Relaxed structures: Ca2HgF6

Biaxial strain was applied to Ca2HgF6 in the (001) plane. Positive strain is tensile. Indices refer to the conventional cell of the ordered crystal (Immm). On the cubic axes of the simpler crystal in which Ca and Hg aren't told apart, (001) is of the type {110}. The atoms and the rest of the lattice relaxed, so that the only stress is the imposed one.

Ca2HgF6 (Immm), relaxed in PBEsol (our DFT code):
{"group": "Immm", "cell": {"a": 3.854, "b": 5.471, "c": 11.624}, "sites": [["Ca", "4i", 0, 0, 0.3323], ["F", "4h", 0, 0.2424, 0.5], ["F", "8l", 0, 0.2534, 0.1693], ["Hg", "2a", 0, 0, 0]]}

Ca2HgF6 (Immm), relaxed in LDA (SIESTA):
{"group": "Immm", "cell": {"a": 3.8, "b": 5.381, "c": 11.434}, "sites": [["Ca", "4i", 0, 0, 0.3326], ["F", "4h", 0, 0.2417, 0.5], ["F", "8l", 0, 0.2538, 0.1694], ["Hg", "2a", 0, 0, 0]]}

Ca2HgF6 (Immm), -2.4% biaxial strain in the (001) plane, relaxed in r2SCAN (our DFT code):
{"group": "Immm", "cell": {"a": 3.773, "b": 5.354, "c": 11.943}, "sites": [["Ca", "4i", 0, 0, 0.3321], ["F", "4h", 0, 0.2397, 0.5], ["F", "8l", 0, 0.2495, 0.1694], ["Hg", "2a", 0, 0, 0]]}

Ca2HgF6 (Immm), -2.4% biaxial strain in the (001) plane, relaxed in PBEsol (our DFT code):
{"group": "Immm", "cell": {"a": 3.761, "b": 5.34, "c": 11.932}, "sites": [["Ca", "4i", 0, 0, 0.3318], ["F", "4h", 0, 0.2392, 0.5], ["F", "8l", 0, 0.2499, 0.1697], ["Hg", "2a", 0, 0, 0]]}

Ca2HgF6 (Immm), -2.4% biaxial strain in the (001) plane, relaxed in LDA (SIESTA):
{"group": "Immm", "cell": {"a": 3.708, "b": 5.251, "c": 11.737}, "sites": [["Ca", "4i", 0, 0, 0.3324], ["F", "4h", 0, 0.237, 0.5], ["F", "8l", 0, 0.2491, 0.1697], ["Hg", "2a", 0, 0, 0]]}

Ca2HgF6 (Immm), -1.2% biaxial strain in the (001) plane, relaxed in r2SCAN (our DFT code):
{"group": "Immm", "cell": {"a": 3.819, "b": 5.42, "c": 11.793}, "sites": [["Ca", "4i", 0, 0, 0.3323], ["F", "4h", 0, 0.2414, 0.5], ["F", "8l", 0, 0.2514, 0.1693], ["Hg", "2a", 0, 0, 0]]}

Ca2HgF6 (Immm), -1.2% biaxial strain in the (001) plane, relaxed in PBEsol (our DFT code):
{"group": "Immm", "cell": {"a": 3.808, "b": 5.406, "c": 11.775}, "sites": [["Ca", "4i", 0, 0, 0.3321], ["F", "4h", 0, 0.2409, 0.5], ["F", "8l", 0, 0.2518, 0.1695], ["Hg", "2a", 0, 0, 0]]}

Ca2HgF6 (Immm), -1.2% biaxial strain in the (001) plane, relaxed in LDA (SIESTA):
{"group": "Immm", "cell": {"a": 3.754, "b": 5.316, "c": 11.586}, "sites": [["Ca", "4i", 0, 0, 0.3325], ["F", "4h", 0, 0.2394, 0.5], ["F", "8l", 0, 0.2514, 0.1696], ["Hg", "2a", 0, 0, 0]]}

Ca2HgF6 (Immm), +1.2% biaxial strain in the (001) plane, relaxed in r2SCAN (our DFT code):
{"group": "Immm", "cell": {"a": 3.912, "b": 5.552, "c": 11.503}, "sites": [["Ca", "4i", 0, 0, 0.3326], ["F", "4h", 0, 0.2443, 0.5], ["F", "8l", 0, 0.2547, 0.1689], ["Hg", "2a", 0, 0, 0]]}

Ca2HgF6 (Immm), +1.2% biaxial strain in the (001) plane, relaxed in PBEsol (our DFT code):
{"group": "Immm", "cell": {"a": 3.9, "b": 5.537, "c": 11.477}, "sites": [["Ca", "4i", 0, 0, 0.3325], ["F", "4h", 0, 0.2437, 0.5], ["F", "8l", 0, 0.255, 0.1691], ["Hg", "2a", 0, 0, 0]]}

Ca2HgF6 (Immm), +1.2% biaxial strain in the (001) plane, relaxed in LDA (SIESTA):
{"group": "Immm", "cell": {"a": 3.845, "b": 5.445, "c": 11.287}, "sites": [["Ca", "4i", 0, 0, 0.3326], ["F", "4h", 0, 0.2439, 0.5], ["F", "8l", 0, 0.2561, 0.1693], ["Hg", "2a", 0, 0, 0]]}

Ca2HgF6 (Immm), +2.4% biaxial strain in the (001) plane, relaxed in r2SCAN (our DFT code):
{"group": "Immm", "cell": {"a": 3.959, "b": 5.618, "c": 11.365}, "sites": [["Ca", "4i", 0, 0, 0.3327], ["F", "4h", 0, 0.2454, 0.5], ["F", "8l", 0, 0.256, 0.1687], ["Hg", "2a", 0, 0, 0]]}

Ca2HgF6 (Immm), +2.4% biaxial strain in the (001) plane, relaxed in PBEsol (our DFT code):
{"group": "Immm", "cell": {"a": 3.946, "b": 5.603, "c": 11.336}, "sites": [["Ca", "4i", 0, 0, 0.3327], ["F", "4h", 0, 0.2446, 0.5], ["F", "8l", 0, 0.2562, 0.1689], ["Hg", "2a", 0, 0, 0]]}

Ca2HgF6 (Immm), +2.4% biaxial strain in the (001) plane, relaxed in LDA (SIESTA):
{"group": "Immm", "cell": {"a": 3.89, "b": 5.509, "c": 11.141}, "sites": [["Ca", "4i", 0, 0, 0.3326], ["F", "4h", 0, 0.2459, 0.5], ["F", "8l", 0, 0.2582, 0.1692], ["Hg", "2a", 0, 0, 0]]}

Ca2HgF6 (Immm), +2.4% biaxial strain in the (001) plane, other dimensions held, relaxed in r2SCAN (our DFT code):
{"group": "Immm", "cell": {"a": 3.959, "b": 5.618, "c": 11.646}, "sites": [["Ca", "4i", 0, 0, 0.3328], ["F", "4h", 0, 0.2445, 0.5], ["F", "8l", 0, 0.2539, 0.1687], ["Hg", "2a", 0, 0, 0]]}

Ca2HgF6 (Immm), +2.4% biaxial strain in the (001) plane, other dimensions held, relaxed in PBEsol (our DFT code):
{"group": "Immm", "cell": {"a": 3.946, "b": 5.603, "c": 11.624}, "sites": [["Ca", "4i", 0, 0, 0.3326], ["F", "4h", 0, 0.2439, 0.5], ["F", "8l", 0, 0.2541, 0.1689], ["Hg", "2a", 0, 0, 0]]}

Ca2HgF6 (Immm), +2.4% biaxial strain in the (001) plane, other dimensions held, relaxed in LDA (SIESTA):
{"group": "Immm", "cell": {"a": 3.89, "b": 5.509, "c": 11.434}, "sites": [["Ca", "4i", 0, 0, 0.3327], ["F", "4h", 0, 0.2443, 0.5], ["F", "8l", 0, 0.2551, 0.169], ["Hg", "2a", 0, 0, 0]]}
